Hexagonal Ni2SnCuIn2 from first principles

Ni2SnCuIn2 was derived from Ni2AuCuIn2 (P-6m2; itself made from Ni2In by substitution) by replacing Au by Sn.

The geometry is from r2SCAN (our DFT code, 500 eV cutoff) under symmetry constraints. Values from the hybrid HSE06 (our DFT code), PBEsol (our DFT code) and the machine-learned potential PET-OMat-S follow a separate relaxation.

Computing times, on virtual CPUs of a shared AMD EPYC server
Method | k-points | One run
r2SCAN (our DFT code) | 10×10×7 | 49 s on 1 CPU
r2SCAN (VASP) | 10×10×7 | not given
PBEsol (our DFT code) | 10×10×7 | 39 s on 1 CPU
TM (VASP) | 10×10×7 | not given
r2SCAN+rVV10 (our DFT code) | 10×10×7 | 40 s on 1 CPU
HSE06 (our DFT code) | 8×8×6 | 48 s on 6 CPUs
PET-OMat-S | n/a | 1.1 s on 1 CPU
One run is the wall time to compute the 6-atom cell from scratch, at fixed geometry with those k-points, plus any analysis of its bands, orbitals and charges, which differs between methods.

A machine-learned potential finds that this structure, once disturbed, distorts and gains at least 378 meV per atom. The properties listed below are for a state with no moment on Ni. HSE06 tends to make a metal's bands too wide and its moments too large, so a GGA is often nearer to measurement. The density of states is a broadened average over interpolated bands, and can be 20% or more from the value at the Fermi level itself.

Hexagonal, P-6m2 (No. 187), with a = 4.581 Å, c = 5.690 Å
Ni 2g (0, 0, 0.273)
Cu 1f (2/3, 1/3, 1/2)
In 1e (2/3, 1/3, 0), 1d (1/3, 2/3, 1/2)
Sn 1c (1/3, 2/3, 0)

Formation energy (eV/atom): r2SCAN gives 0.424, HSE06 gives 0.349, PBEsol gives 0.367, PET-OMat-S gives 0.349
Volume per atom (Å³): r2SCAN gives 17.23, HSE06 gives 17.31, PBEsol gives 16.86, PET-OMat-S gives 17.73
Density of states at E_F (states/eV per atom): r2SCAN gives 0.55, HSE06 gives 0.39, PBEsol gives 0.60
Highest phonon at Γ (cm⁻¹): HSE06 gives 224, PBEsol gives 222, PET-OMat-S gives 209

It has no band gap in r2SCAN. It has none in HSE06 either.

At 0 K, PBEsol finds it unstable, with imaginary vibration at the zone centre (down to 85i cm⁻¹). In r2SCAN it is unstable against its elements.